Relaxed structures: BaSrRu2O6

A uniaxial stress strained BaSrRu2O6 along [100]. Positive strain is tensile. Indices refer to the conventional cell of the ordered crystal (Amm2). The atoms and the rest of the lattice relaxed, so that the only stress is the imposed one.

BaSrRu2O6 (Amm2), +0.5% uniaxial strain along [100], spin-polarized, relaxed in PBE:
{"group": "Amm2", "cell": {"a": 7.569, "b": 3.277, "c": 10.442}, "sites": [["Ba", "2b", 0.5, 0, 0.2482], ["O", "2a", 0, 0, 0.0548], ["O", "2b", 0.5, 0, 0.958], ["O", "4c", 0.2001, 0, 0.3819], ["O", "4c", 0.284, 0, 0.6159], ["Ru", "4c", 0.2469, 0, 0.9982], ["Sr", "2a", 0, 0, 0.7469]]}

BaSrRu2O6 (Amm2), +1.5% uniaxial strain along [100], spin-polarized, relaxed in PBE:
{"group": "Amm2", "cell": {"a": 7.644, "b": 3.274, "c": 10.385}, "sites": [["Ba", "2b", 0.5, 0, 0.2485], ["O", "2a", 0, 0, 0.0534], ["O", "2b", 0.5, 0, 0.9585], ["O", "4c", 0.2009, 0, 0.3817], ["O", "4c", 0.2831, 0, 0.6163], ["Ru", "4c", 0.2467, 0, 0.9984], ["Sr", "2a", 0, 0, 0.7468]]}

BaSrRu2O6 (Amm2), +1.5% uniaxial strain along [100], other dimensions held, spin-polarized, relaxed in PBE:
{"group": "Amm2", "cell": {"a": 7.644, "b": 3.278, "c": 10.472}, "sites": [["Ba", "2b", 0.5, 0, 0.2485], ["O", "2a", 0, 0, 0.0534], ["O", "2b", 0.5, 0, 0.9587], ["O", "4c", 0.2011, 0, 0.3821], ["O", "4c", 0.2831, 0, 0.6159], ["Ru", "4c", 0.247, 0, 0.9984], ["Sr", "2a", 0, 0, 0.7465]]}
